Monoclinic CsAsH4 from first principles

CsAsH4 was modelled from RbAsF4 (P1) by replacing F by H, then replacing Rb by Cs.

Structure relaxed by PBEsol in our DFT code. Also run on that structure: the hybrid HSE06 (our DFT code) and the hybrid DD-r2SCANH (our DFT code). Relaxed separately: the machine-learned potential PET-OMat-S.

Computing times, on virtual CPUs of a shared AMD EPYC server
Method | k-points | One run
PBEsol (our DFT code) | 7×7×7 | 57 s on 1 CPU
HSE06 (our DFT code) | 4×4×4 | 53 s on 1 CPU
DD-r2SCANH (our DFT code) | 4×4×4 | 73 s on 1 CPU
RPA@r2SCAN (VASP) | n/a | not given
PET-OMat-S | n/a | under 1 s on 1 CPU
One run is the wall time to compute the 6-atom cell from scratch, at fixed geometry with those k-points, plus any analysis of its bands, orbitals and charges, which differs between methods. One run of DD-r2SCANH (our DFT code) leaves out the run for its permittivity. Semilocal runs correct the energies, forces and stresses of HSE06 (our DFT code) for a coarse k-mesh, and a single run's time leaves them out. The RPA's time for a cell covers about twenty starts of its program, on the primitive cell and several k-meshes, which count as one run.

DD-r2SCANH is a dielectric-dependent global hybrid on r2SCAN, whose share of exact exchange is 1/ε∞. By the cell's electronic permittivity in r2SCAN, 1/ε∞ is 29.2%. The HSE06 k-mesh is coarse, which can put its gap about 0.05 eV off.

The crystal is monoclinic (C2). Its primitive cell in extended XYZ format, in Å:
6
Lattice="4.9306 0.1353 0.4633 2.3225 4.0384 0.5921 1.8915 1.0085 6.0639" pbc="T T T"
H 4.549 2.424 5.506
H 5.439 3.754 3.895
H 4.876 2.769 1.925
H 5.522 1.481 3.681
As 4.46 2.59 3.692
Cs 2.468 4.044 0.749

As has 4 H at 1.53 to 1.82 Å.

At 0 K, PBEsol finds almost no stiffness against one strain. The RPA's numerical error is about 5 meV per atom in a crystal with a clear gap and 15 in one without, or at times three times that, so it doesn't resolve smaller differences. In RPA@r2SCAN (VASP), at the PBEsol geometry and so with some strain energy, this crystal's formation energy from the elements is 0.012 eV/atom.

Band gap (eV): PBEsol gives 1.27, HSE06 gives 2.32, DD-r2SCANH gives 3.40
Formation energy (eV/atom): PBEsol gives −0.002, PET-OMat-S gives 0.006
Volume per atom (Å³): PBEsol gives 18.93, PET-OMat-S gives 21.25
Harmonic-mean electron mass (m_e): PBEsol gives 0.434, HSE06 gives 0.439
Harmonic-mean hole mass (m_e): PBEsol gives 0.70, HSE06 gives 0.73
Mean electronic permittivity: PBEsol gives 3.76
Highest TO phonon at Γ (cm⁻¹): PBEsol gives 2054, PET-OMat-S gives 2074

In PBEsol the gap is indirect; the valence edge is mainly H s. PBEsol in the program VASP has no result, as its relaxation didn't settle in 14 steps. VdW-DF3-opt1 in the program Quantum ESPRESSO has no result, as its relaxation didn't settle in 14 steps. The cohesive energies that follow leave out zero-point motion and spin-orbit coupling. Auxiliary-field quantum Monte Carlo (AFQMC, in our DFT code with VASP) gives a cohesive energy of 2.19 ± 0.05 eV/atom at the PBEsol geometry, while PBEsol gives 2.23, r2SCAN gives 2.16, Hartree-Fock gives 1.30 and the RPA on Hartree-Fock's orbitals gives 1.96.